Relaxed structures: Ti8CN7

The amount of P in Ti8CN7 was varied, by putting it in place of one N atom (site 1 of 3) in cells of 32 and 16 atoms. In each cell the atoms and the lattice relaxed.

P substituting for N (site 1 of 3) in Ti8CN7 (Cmmm), 7.14% P, relaxed in r2SCAN (VASP):
32
Lattice="4.0797 5.4403 0 -2.7231 5.4465 4.3049 2.7231 -5.4465 4.3049" pbc="T T T"
Ti 2.016 -0.668 2.152
N 2.726 1.326 2.152
Ti 0.653 1.898 2.152
Ti 3.549 3.35 2.152
P 1.368 4.088 2.152
C 4.076 5.404 2.152
Ti 2.092 6.266 2.152
Ti 4.087 -1.362 4.152
N 3.405 -3.415 4.293
Ti 1.372 -2.719 4.314
N 2.035 -0.676 4.288
Ti 6.793 -0.011 4.307
N 4.752 0.702 4.292
Ti 2.715 1.357 4.31
N 0.682 2.031 4.317
Ti -1.351 2.727 4.296
N 3.414 3.376 4.323
N -0.689 4.77 4.322
Ti 4.07 5.435 4.303
N 2.029 6.149 4.318
Ti -0.008 6.803 4.3
N 0.691 8.823 4.287
Ti 1.364 4.085 4.458
N 1.359 -2.683 6.457
Ti 1.895 -0.642 6.457
N 2.705 1.384 6.457
Ti 0.658 2.011 6.457
N -1.315 2.711 6.457
Ti 3.412 3.42 6.457
N 1.354 4.08 6.457
C 4.037 5.452 6.457
Ti 2.055 6.127 6.457

P substituting for N (site 1 of 3) in Ti8CN7 (Cmmm), 7.14% P, relaxed in PBE (Quantum ESPRESSO):
32
Lattice="4.0864 5.4492 0 -2.7273 5.4553 4.3121 2.7273 -5.4553 4.3121" pbc="T T T"
Ti 2.022 -0.67 2.156
N 2.728 1.33 2.156
Ti 0.654 1.9 2.156
Ti 3.559 3.35 2.156
P 1.372 4.096 2.156
C 4.08 5.41 2.156
Ti 2.094 6.282 2.156
Ti 4.092 -1.365 4.156
N 3.41 -3.42 4.303
Ti 1.374 -2.723 4.321
N 2.038 -0.678 4.297
Ti 6.803 -0.011 4.314
N 4.761 0.701 4.301
Ti 2.72 1.359 4.316
N 0.683 2.035 4.322
Ti -1.353 2.732 4.303
N 3.418 3.384 4.328
N -0.689 4.778 4.327
Ti 4.076 5.444 4.31
N 2.034 6.157 4.323
Ti -0.007 6.814 4.308
N 0.69 8.839 4.296
Ti 1.364 4.09 4.468
N 1.364 -2.683 6.468
Ti 1.897 -0.642 6.468
N 2.71 1.384 6.468
Ti 0.66 2.017 6.468
N -1.315 2.714 6.468
Ti 3.416 3.424 6.468
N 1.357 4.087 6.468
C 4.042 5.462 6.468
Ti 2.056 6.136 6.468

P substituting for N (site 1 of 3) in Ti8CN7 (Cmmm), 14.3% P, relaxed in r2SCAN (VASP):
16
Lattice="0 0 -4.3854 2.75 -5.5039 0 -6.86 0.0114 0" pbc="T T T"
Ti 0.744 -4.676 -2.193
N -1.376 -4.126 -2.193
Ti -3.468 -3.571 -2.193
N -5.442 -2.719 -2.193
Ti -0.543 -2.101 -2.193
P -2.735 -1.367 -2.193
Ti -4.938 -0.629 -2.193
C -0.044 -0.022 -2.193
N 0.684 -4.761 0
Ti -1.369 -4.123 0
N -3.428 -3.468 0
Ti 1.374 -2.752 0
N -0.646 -2.098 0
Ti -2.751 -1.374 0
N -4.832 -0.659 0
Ti 0 0 0

P substituting for N (site 1 of 3) in Ti8CN7 (Cmmm), 14.3% P, relaxed in PBE (Quantum ESPRESSO):
16
Lattice="0 0 -4.3942 2.754 -5.5117 0 -6.8707 0.0109 0" pbc="T T T"
Ti 0.743 -4.677 -2.197
N -1.38 -4.133 -2.197
Ti -3.475 -3.578 -2.197
N -5.446 -2.721 -2.197
Ti -0.54 -2.109 -2.197
P -2.738 -1.368 -2.197
Ti -4.948 -0.63 -2.197
C -0.048 -0.024 -2.197
N 0.685 -4.772 0
Ti -1.371 -4.129 0
N -3.433 -3.472 0
Ti 1.377 -2.756 0
N -0.651 -2.099 0
Ti -2.755 -1.377 0
N -4.837 -0.661 0
Ti 0 0 0
